Relaxed structures: Cu2ZnGeTe4

A uniaxial stress strained Cu2ZnGeTe4 along [110]. Positive strain is tensile. The atoms and the rest of the lattice relaxed, so that the only stress is the imposed one.

Cu2ZnGeTe4 (I-42m), -1.5% uniaxial strain along [110], relaxed in r2SCAN (our DFT code):
{"group": "Fmm2", "cell": {"a": 8.394, "b": 8.525, "c": 12.084}, "sites": [["Cu", "8b", 0.25, 0.25, 0.2489], ["Ge", "4a", 0, 0, 0.4995], ["Te", "8c", 0, 0.2487, 0.3685], ["Te", "8d", 0.2488, 0, 0.6329], ["Zn", "4a", 0, 0, 0.9997]]}

Cu2ZnGeTe4 (I-42m), -1.5% uniaxial strain along [110], relaxed in PBEsol (our DFT code):
{"group": "Fmm2", "cell": {"a": 8.345, "b": 8.473, "c": 11.964}, "sites": [["Cu", "8b", 0.25, 0.25, 0.2489], ["Ge", "4a", 0, 0, 0.4995], ["Te", "8c", 0, 0.2498, 0.8673], ["Te", "8d", 0.2498, 0, 0.1343], ["Zn", "4a", 0, 0, 0.9996]]}

Cu2ZnGeTe4 (I-42m), -1.5% uniaxial strain along [110], relaxed in HISS (our DFT code):
{"group": "Fmm2", "cell": {"a": 8.37, "b": 8.501, "c": 12.118}, "sites": [["Cu", "8b", 0.25, 0.25, 0.2489], ["Ge", "4a", 0, 0, 0.4998], ["Te", "8c", 0, 0.2453, 0.3714], ["Te", "8d", 0.2459, 0, 0.6301], ["Zn", "4a", 0, 0, 0.9995]]}

Cu2ZnGeTe4 (I-42m), -1.5% uniaxial strain along [110], relaxed in HSE06 (VASP):
{"group": "Fmm2", "cell": {"a": 8.411, "b": 8.537, "c": 12.145}, "sites": [["Cu", "8b", 0.25, 0.25, 0.2489], ["Ge", "4a", 0, 0, 0.4998], ["Te", "8c", 0, 0.2455, 0.3703], ["Te", "8d", 0.2462, 0, 0.6311], ["Zn", "4a", 0, 0, 0.9996]]}

Cu2ZnGeTe4 (I-42m), -3% uniaxial strain along [110], relaxed in r2SCAN (our DFT code):
{"group": "Fmm2", "cell": {"a": 8.266, "b": 8.53, "c": 12.183}, "sites": [["Cu", "8b", 0.25, 0.25, 0.2478], ["Ge", "4a", 0, 0, 0.4992], ["Te", "8c", 0, 0.249, 0.3695], ["Te", "8d", 0.2493, 0, 0.6334], ["Zn", "4a", 0, 0, 0.9993]]}

Cu2ZnGeTe4 (I-42m), -3% uniaxial strain along [110], relaxed in PBEsol (our DFT code):
{"group": "Fmm2", "cell": {"a": 8.217, "b": 8.479, "c": 12.064}, "sites": [["Cu", "8b", 0.25, 0.25, 0.2477], ["Ge", "4a", 0, 0, 0.4991], ["Te", "8c", 0, 0.2497, 0.8683], ["Te", "8d", 0.2495, 0, 0.1348], ["Zn", "4a", 0, 0, 0.9992]]}

Cu2ZnGeTe4 (I-42m), -3% uniaxial strain along [110], relaxed in HISS (our DFT code):
{"group": "Fmm2", "cell": {"a": 8.242, "b": 8.496, "c": 12.217}, "sites": [["Cu", "8b", 0.25, 0.25, 0.2478], ["Ge", "4a", 0, 0, 0.4996], ["Te", "8c", 0, 0.245, 0.3723], ["Te", "8d", 0.2465, 0, 0.6305], ["Zn", "4a", 0, 0, 0.9991]]}

Cu2ZnGeTe4 (I-42m), -3% uniaxial strain along [110], relaxed in HSE06 (VASP):
{"group": "Fmm2", "cell": {"a": 8.283, "b": 8.532, "c": 12.24}, "sites": [["Cu", "8b", 0.25, 0.25, 0.2478], ["Ge", "4a", 0, 0, 0.4996], ["Te", "8c", 0, 0.2452, 0.3713], ["Te", "8d", 0.2466, 0, 0.6315], ["Zn", "4a", 0, 0, 0.9992]]}

Cu2ZnGeTe4 (I-42m), -4.5% uniaxial strain along [110], relaxed in r2SCAN (our DFT code):
{"group": "Fmm2", "cell": {"a": 8.138, "b": 8.534, "c": 12.28}, "sites": [["Cu", "8b", 0.25, 0.25, 0.2467], ["Ge", "4a", 0, 0, 0.499], ["Te", "8c", 0, 0.249, 0.3706], ["Te", "8d", 0.2498, 0, 0.6339], ["Zn", "4a", 0, 0, 0.9987]]}

Cu2ZnGeTe4 (I-42m), -4.5% uniaxial strain along [110], relaxed in PBEsol (our DFT code):
{"group": "Fmm2", "cell": {"a": 8.09, "b": 8.485, "c": 12.163}, "sites": [["Cu", "8b", 0.25, 0.25, 0.2466], ["Ge", "4a", 0, 0, 0.4989], ["Te", "8c", 0, 0.2497, 0.8694], ["Te", "8d", 0.249, 0, 0.1353], ["Zn", "4a", 0, 0, 0.9986]]}

Cu2ZnGeTe4 (I-42m), -4.5% uniaxial strain along [110], relaxed in BEEF-vdW (VASP):
{"group": "Fmm2", "cell": {"a": 8.312, "b": 8.711, "c": 12.504}, "sites": [["Cu", "8b", 0.25, 0.25, 0.2467], ["Ge", "4a", 0, 0, 0.4991], ["Te", "8c", 0, 0.2486, 0.3706], ["Te", "8d", 0.2495, 0, 0.6338], ["Zn", "4a", 0, 0, 0.9987]]}

Cu2ZnGeTe4 (I-42m), -4.5% uniaxial strain along [110], relaxed in HISS (our DFT code):
{"group": "Fmm2", "cell": {"a": 8.115, "b": 8.492, "c": 12.302}, "sites": [["Cu", "8b", 0.25, 0.25, 0.2467], ["Ge", "4a", 0, 0, 0.4994], ["Te", "8c", 0, 0.2447, 0.3734], ["Te", "8d", 0.2469, 0, 0.6309], ["Zn", "4a", 0, 0, 0.9987]]}

Cu2ZnGeTe4 (I-42m), -4.5% uniaxial strain along [110], relaxed in HSE06 (VASP):
{"group": "Fmm2", "cell": {"a": 8.155, "b": 8.53, "c": 12.335}, "sites": [["Cu", "8b", 0.25, 0.25, 0.2467], ["Ge", "4a", 0, 0, 0.4996], ["Te", "8c", 0, 0.2448, 0.3724], ["Te", "8d", 0.2473, 0, 0.6319], ["Zn", "4a", 0, 0, 0.9986]]}

Cu2ZnGeTe4 (I-42m), -4.5% uniaxial strain along [110], other dimensions held, relaxed in r2SCAN (our DFT code):
{"group": "Fmm2", "cell": {"a": 8.138, "b": 8.522, "c": 11.985}, "sites": [["Cu", "8b", 0.25, 0.25, 0.2466], ["Ge", "4a", 0, 0, 0.4988], ["Te", "8c", 0, 0.2491, 0.3702], ["Te", "8d", 0.2498, 0, 0.6345], ["Zn", "4a", 0, 0, 0.9987]]}

Cu2ZnGeTe4 (I-42m), -4.5% uniaxial strain along [110], other dimensions held, relaxed in PBEsol (our DFT code):
{"group": "Fmm2", "cell": {"a": 8.09, "b": 8.472, "c": 11.855}, "sites": [["Cu", "8b", 0.25, 0.25, 0.2465], ["Ge", "4a", 0, 0, 0.4987], ["Te", "8c", 0, 0.2494, 0.8691], ["Te", "8d", 0.2491, 0, 0.1357], ["Zn", "4a", 0, 0, 0.9986]]}

Cu2ZnGeTe4 (I-42m), -4.5% uniaxial strain along [110], other dimensions held, relaxed in HISS (our DFT code):
{"group": "Fmm2", "cell": {"a": 8.115, "b": 8.497, "c": 12.022}, "sites": [["Cu", "8b", 0.25, 0.25, 0.2465], ["Ge", "4a", 0, 0, 0.4994], ["Te", "8c", 0, 0.2454, 0.3727], ["Te", "8d", 0.2474, 0, 0.6319], ["Zn", "4a", 0, 0, 0.9984]]}

Cu2ZnGeTe4 (I-42m), -4.5% uniaxial strain along [110], other dimensions held, relaxed in HSE06 (VASP):
{"group": "Fmm2", "cell": {"a": 8.155, "b": 8.539, "c": 12.05}, "sites": [["Cu", "8b", 0.25, 0.25, 0.2465], ["Ge", "4a", 0, 0, 0.4992], ["Te", "8c", 0, 0.2457, 0.3717], ["Te", "8d", 0.2474, 0, 0.6329], ["Zn", "4a", 0, 0, 0.9986]]}
